La6NSe3S2 (C2/m)

The starting structure is a calculated one from the Alexandria database (agm004635697).

The geometry is from r2SCAN (our DFT code, 500 eV cutoff) under symmetry constraints. Single-point runs followed with the hybrid HSE06 (our DFT code). Values from PBEsol (our DFT code) and the machine-learned potential PET-OMAD-S follow a separate relaxation.

Computing times, on virtual CPUs of a shared AMD EPYC server
Method | k-points | One run
r2SCAN (our DFT code) | 5×5×5 | 2 min on 1 CPU
r2SCAN (VASP) | 5×5×5 | not given
PBEsol (our DFT code) | 5×5×5 | 72 s on 1 CPU
r2SCAN+D4+SOC (our DFT code) | 5×5×5 | 87 s on 4 CPUs
HSE06 (our DFT code) | 5×5×5 | 74 s on 8 CPUs
PET-OMAD-S | n/a | under 1 s on 1 CPU
One run is the wall time to compute the 12-atom cell from scratch, at fixed geometry with those k-points, plus any analysis of its bands, orbitals and charges, which differs between methods.

The formation energy's elemental references include the S8 molecule. HSE06 tends to make a metal's bands too wide and its moments too large, so a GGA is often nearer to measurement. The density of states is a broadened average over interpolated bands, and can be 20% or more from the value at the Fermi level itself.

Property | r2SCAN | HSE06 | PBEsol | PET-OMAD-S
Formation energy (eV/atom) | −2.187 | n/a | −1.982 | −1.843
Volume per atom (Å³) | 25.77 | n/a | 24.69 | 24.88
Bulk modulus (GPa) | n/a | n/a | 85 | 74
Density of states within 0.4 eV of E_F (states/eV per atom) | 0.42 | 0.33 | 0.45 | n/a
Shear modulus (GPa) | n/a | n/a | 45 | 27
Debye temperature from elasticity (K) | n/a | n/a | 299 | 235
Highest phonon at Γ (cm⁻¹) | n/a | n/a | 287 | 246

It has no band gap in r2SCAN, and the states at the Fermi level are mainly La d. It has none in HSE06 either.

At 0 K, PBEsol finds no imaginary vibration at the zone centre.

Monoclinic, C2/m (No. 12), with a = 7.186 Å, b = 12.434 Å, c = 7.323 Å, β = 109.1°
N 2a (0, 0, 0)
S 4g (0, 0.3340, 0)
Se 2d (0, 1/2, 1/2), 4h (0, 0.1725, 1/2)
La 4i (0.763, 0, 0.220), 8j (0.227, 0.1555, 0.217)